Computed properties of Be2Ge2PSbAs2 (Pm)

This crystal was modelled from Be2Ge2PAs3 (C2) by replacing 33.3% of the As by Sb in an ordered pattern, then rearranging the Be and Ge atoms into a pattern of space group P1.

How was it computed?
The geometry is from r2SCAN (VASP, 500 eV cutoff) under symmetry constraints. Values from PBEsol (VASP) and the machine-learned potential MACE-MPA-0 follow a separate relaxation.

Computing times, on virtual CPUs of a shared Intel Xeon server
Method | k-points | One run
r2SCAN (VASP) | 4×4×4 | not given
r2SCAN (GPAW) | 4×4×4 | 5.7 min on 6 CPUs
PBEsol (VASP) | 4×4×4 | not given
r2SCAN+rVV10 (VASP) | 4×4×4 | not given
TASK (GPAW) | 4×4×4 | 6.8 min on 4 CPUs
HSE06 (VASP) | 2×2×2 | not given
N12-SX (VASP) | 2×2×2 | not given
MACE-MPA-0 | n/a | under 1 s on 1 CPU
One run is the wall time to compute the 16-atom cell from scratch, at fixed geometry with those k-points, plus any analysis of its bands, orbitals and charges, which differs between methods.

The formation energy's elemental references include orthorhombic P.

Where are the atoms?
The crystal is monoclinic (Pm). Its primitive cell in extended XYZ format, in Å:
16
Lattice="-6.1042 -2.7433 0.0336 -3.6654 2.743 -4.8808 2.4383 -5.4858 -4.9142" pbc="T T T"
Be -1.626 -2.56 -5.647
Be 0.64 -5.31 -4.236
Be -2.99 -0.096 -2.95
Be -0.469 -2.816 -2.003
Ge -4.339 -2.778 -0.625
Ge -5.654 -2.768 -4.146
Ge -6.849 -2.953 -7.8
Ge -4.353 -5.695 -6.768
P -4.776 -1.33 -2.459
P -2.557 -1.497 -7.295
Sb -3.855 1.196 -4.822
Sb -3.481 -4.027 -4.929
As -4.762 -4.052 -8.588
As -1.354 -1.518 -3.64
As -0.145 -4.236 -6.076
As -5.977 -1.32 -6.14

What is known of its stability?
At 0 K, MACE-MPA-0 finds no imaginary vibration in a supercell of 64 atoms. In r2SCAN another ordering, of space group C2, lies 60 meV/atom lower.

What does the calculation predict?
Method | Formation energy (eV/atom) | Volume per atom (Å³) | Bulk modulus (GPa)
r2SCAN | −0.122 | 20.51 | n/a
PBEsol | −0.059 | 20.22 | n/a
MACE-MPA-0 | −0.083 | 20.79 | 72

It has no band gap in r2SCAN.